Relaxed structures: Sc2ZrN3

Films of Sc2ZrN3 with (001) faces were cut to different thicknesses. Each has the bulk's composition, and bare surfaces. Indices refer to the conventional cell of the ordered crystal (Immm). On the cubic axes of the simpler crystal in which Sc and Zr aren't told apart, (001) is of the type {110}. The in-plane lattice was held at the bulk's, and all atoms relaxed.

Sc2ZrN3 (Immm), relaxed in r2SCAN:
{"group": "Immm", "cell": {"a": 3.202, "b": 4.519, "c": 9.603}, "sites": [["N", "2d", 0, 0.5, 0], ["N", "4j", 0, 0.5, 0.3341], ["Sc", "4i", 0, 0, 0.3321], ["Zr", "2a", 0, 0, 0]]}

Sc2ZrN3 (Immm), relaxed in r2SCAN+D3(BJ):
{"group": "Immm", "cell": {"a": 3.19, "b": 4.502, "c": 9.567}, "sites": [["N", "2d", 0, 0.5, 0], ["N", "4j", 0, 0.5, 0.3339], ["Sc", "4i", 0, 0, 0.3321], ["Zr", "2a", 0, 0, 0]]}

The (001) surface of Sc2ZrN3 (Immm), 4.8 Å film, relaxed in r2SCAN:
6
Lattice="4.519 0 0 0 3.2019 0 0 0 16.1987" pbc="T T F"
Sc 0 0 6.57
N 2.259 0 6.606
N 0 1.601 8.099
Zr 2.259 1.601 8.099
Sc 0 0 9.628
N 2.259 0 9.593

The (001) surface of Sc2ZrN3 (Immm), 4.8 Å film, relaxed in PBEsol:
6
Lattice="4.4878 0 0 0 3.1788 0 0 0 16.1987" pbc="T T F"
Sc 0 0 6.586
N 2.244 0 6.605
N 0 1.589 8.099
Zr 2.244 1.589 8.099
Sc 0 0 9.613
N 2.244 0 9.594

The (001) surface of Sc2ZrN3 (Immm), 4.8 Å film, relaxed in r2SCAN+D3(BJ):
6
Lattice="4.5024 0 0 0 3.1897 0 0 0 16.1987" pbc="T T F"
Sc 0 0 6.567
N 2.251 0 6.603
N 0 1.595 8.099
Zr 2.251 1.595 8.099
Sc 0 0 9.631
N 2.251 0 9.596

The (001) surface of Sc2ZrN3 (Immm), 9.5 Å film, relaxed in r2SCAN:
12
Lattice="4.519 0 0 0 3.2019 0 0 0 20.9653" pbc="T T F"
Sc 0 0 6.616
N 2.259 0 6.598
N 0 1.601 8.006
Zr 2.259 1.601 8.008
Sc 0 0 9.733
N 2.259 0 9.704
Sc 2.259 1.601 11.232
N 0 1.601 11.261
Zr 0 0 12.957
N 2.259 0 12.96
Sc 2.259 1.601 14.349
N 0 1.601 14.368

The (001) surface of Sc2ZrN3 (Immm), 9.5 Å film, relaxed in PBEsol:
12
Lattice="4.4878 0 0 0 3.1788 0 0 0 20.9653" pbc="T T F"
Sc 0 0 6.645
N 2.244 0 6.612
N 0 1.589 8.028
Zr 2.244 1.589 8.037
Sc 0 0 9.735
N 2.244 0 9.707
Sc 2.244 1.589 11.231
N 0 1.589 11.258
Zr 0 0 12.928
N 2.244 0 12.937
Sc 2.244 1.589 14.321
N 0 1.589 14.353

The (001) surface of Sc2ZrN3 (Immm), 9.5 Å film, relaxed in r2SCAN+D3(BJ):
12
Lattice="4.5024 0 0 0 3.1897 0 0 0 20.9653" pbc="T T F"
Sc 0 0 6.618
N 2.251 0 6.6
N 0 1.595 8.013
Zr 2.251 1.595 8.018
Sc 0 0 9.733
N 2.251 0 9.705
Sc 2.251 1.595 11.232
N 0 1.595 11.26
Zr 0 0 12.948
N 2.251 0 12.952
Sc 2.251 1.595 14.347
N 0 1.595 14.366

The (001) surface of Sc2ZrN3 (Immm), 14.3 Å film, relaxed in r2SCAN:
18
Lattice="4.519 0 0 0 3.2019 0 0 0 25.7318" pbc="T T F"
Sc 0 0 6.595
N 2.259 0 6.587
N 0 1.601 7.983
Zr 2.259 1.601 7.993
Sc 0 0 9.714
N 2.259 0 9.683
Sc 2.259 1.601 11.242
N 0 1.601 11.258
Zr 0 0 12.866
N 2.259 0 12.866
N 0 1.601 14.473
Sc 2.259 1.601 14.49
Sc 0 0 16.018
N 2.259 0 16.049
N 0 1.601 17.749
Zr 2.259 1.601 17.739
Sc 0 0 19.137
N 2.259 0 19.145

The (001) surface of Sc2ZrN3 (Immm), 14.3 Å film, relaxed in PBEsol:
18
Lattice="4.4878 0 0 0 3.1788 0 0 0 25.7318" pbc="T T F"
Sc 0 0 6.643
N 2.244 0 6.618
N 0 1.589 8.024
Zr 2.244 1.589 8.036
Sc 0 0 9.733
N 2.244 0 9.705
N 0 1.589 11.27
Sc 2.244 1.589 11.256
Zr 0 0 12.866
N 2.244 0 12.866
N 0 1.589 14.462
Sc 2.244 1.589 14.476
Sc 0 0 15.999
N 2.244 0 16.027
N 0 1.589 17.708
Zr 2.244 1.589 17.696
Sc 0 0 19.088
N 2.244 0 19.114

The (001) surface of Sc2ZrN3 (Immm), 14.3 Å film, relaxed in r2SCAN+D3(BJ):
18
Lattice="4.5024 0 0 0 3.1897 0 0 0 25.7318" pbc="T T F"
Sc 0 0 6.607
N 2.251 0 6.597
N 0 1.595 7.999
Zr 2.251 1.595 8.009
Sc 0 0 9.722
N 2.251 0 9.692
Sc 2.251 1.595 11.248
N 0 1.595 11.263
Zr 0 0 12.866
N 2.251 0 12.866
N 0 1.595 14.469
Sc 2.251 1.595 14.483
Sc 0 0 16.01
N 2.251 0 16.04
N 0 1.595 17.733
Zr 2.251 1.595 17.722
Sc 0 0 19.125
N 2.251 0 19.135

The (001) surface of Sc2ZrN3 (Immm), 19.1 Å film, relaxed in r2SCAN:
24
Lattice="4.519 0 0 0 3.2019 0 0 0 30.4983" pbc="T T F"
Sc 0 0 6.58
N 2.259 0 6.567
N 0 1.601 7.97
Zr 2.259 1.601 7.976
Sc 0 0 9.692
N 2.259 0 9.663
N 0 1.601 11.246
Sc 2.259 1.601 11.225
Zr 0 0 12.843
N 2.259 0 12.848
N 0 1.601 14.448
Sc 2.259 1.601 14.466
Sc 0 0 16.032
N 2.259 0 16.05
N 0 1.601 17.65
Zr 2.259 1.601 17.656
Sc 0 0 19.274
N 2.259 0 19.252
N 0 1.601 20.836
Sc 2.259 1.601 20.807
Zr 0 0 22.522
N 2.259 0 22.529
N 0 1.601 23.931
Sc 2.259 1.601 23.918

The (001) surface of Sc2ZrN3 (Immm), 19.1 Å film, relaxed in PBEsol:
24
Lattice="4.4878 0 0 0 3.1788 0 0 0 30.4983" pbc="T T F"
Sc 0 0 6.645
N 2.244 0 6.618
N 0 1.589 8.027
Zr 2.244 1.589 8.038
Sc 0 0 9.73
N 2.244 0 9.704
N 0 1.589 11.275
Sc 2.244 1.589 11.257
Zr 0 0 12.86
N 2.244 0 12.866
N 0 1.589 14.456
Sc 2.244 1.589 14.471
Sc 0 0 16.028
N 2.244 0 16.042
N 0 1.589 17.632
Zr 2.244 1.589 17.639
Sc 0 0 19.241
N 2.244 0 19.224
N 0 1.589 20.795
Sc 2.244 1.589 20.769
Zr 0 0 22.46
N 2.244 0 22.471
N 0 1.589 23.88
Sc 2.244 1.589 23.853

The (001) surface of Sc2ZrN3 (Immm), 19.1 Å film, relaxed in r2SCAN+D3(BJ):
24
Lattice="4.5024 0 0 0 3.1897 0 0 0 30.4983" pbc="T T F"
Sc 0 0 6.6
N 2.251 0 6.586
N 0 1.595 7.994
Zr 2.251 1.595 8.002
Sc 0 0 9.71
N 2.251 0 9.681
Sc 2.251 1.595 11.24
N 0 1.595 11.259
Zr 0 0 12.851
N 2.251 0 12.856
N 0 1.595 14.453
Sc 2.251 1.595 14.469
Sc 0 0 16.029
N 2.251 0 16.046
N 0 1.595 17.642
Zr 2.251 1.595 17.647
N 2.251 0 19.24
Sc 0 0 19.258
N 0 1.595 20.818
Sc 2.251 1.595 20.789
Zr 0 0 22.496
N 2.251 0 22.504
N 0 1.595 23.912
Sc 2.251 1.595 23.898
